Tetragonal Ba6SiGeO10 from first principles

This crystal was modelled from Ba3SiO5 (I4/mcm) by replacing 50% of the Si by Ge in an ordered pattern.

The geometry is from PBEsol (VASP, 520 eV cutoff) under symmetry constraints. Single-point runs followed with the hybrid HSE06@PBE (GPAW) and SCAN (GPAW). Values from the machine-learned potential SevenNet-l3i5 follow a separate relaxation.

Computing times, on virtual CPUs of a shared server
Method | k-points | One run
PBEsol (VASP) | 4×4×4 | not given
SCAN (GPAW) | 4×4×4 | 13 min on 8 CPUs
HSE06@PBE (GPAW) | 2×2×2 | 2.5 min on 6 CPUs
SevenNet-l3i5 | n/a | 1.3 s on 1 CPU
One run is the wall time to compute the 18-atom cell from scratch, at fixed geometry with those k-points, plus any analysis of its bands, orbitals and charges, which differs between methods.

data_Ba6SiGeO10
_symmetry_space_group_name_H-M 'I-42m'
_symmetry_Int_Tables_number 121
_cell_length_a 7.289
_cell_length_b 7.289
_cell_length_c 11.439
_cell_angle_alpha 90
_cell_angle_beta 90
_cell_angle_gamma 90
loop_
_atom_site_label
_atom_site_fract_x
_atom_site_fract_y
_atom_site_fract_z
O1 0.1282 0.1282 0.0873
O2 0.1358 0.1358 0.4061
O3 0 0.5 0.25
Ge1 0 0 0.5
Si1 0 0 0
Ba1 0.3194 0.3194 0.2501
Ba2 0 0.5 0

Si has 4 O at 1.66 Å; Ge has 4 O at 1.76 Å.

Band gap (eV): PBEsol gives 3.13, HSE06@PBE gives 4.93, SCAN gives 3.81
Formation energy (eV/atom): PBEsol gives −2.757, SevenNet-l3i5 gives −2.671
Volume per atom (Å³): PBEsol gives 16.88, SevenNet-l3i5 gives 17.71
Bulk modulus (GPa): SevenNet-l3i5 gives 68
Harmonic-mean electron mass (m_e): PBEsol gives 0.472

In PBEsol the gap is direct; the valence edge is mainly O p.

At 0 K, SevenNet-l3i5 finds no imaginary vibration at the zone centre.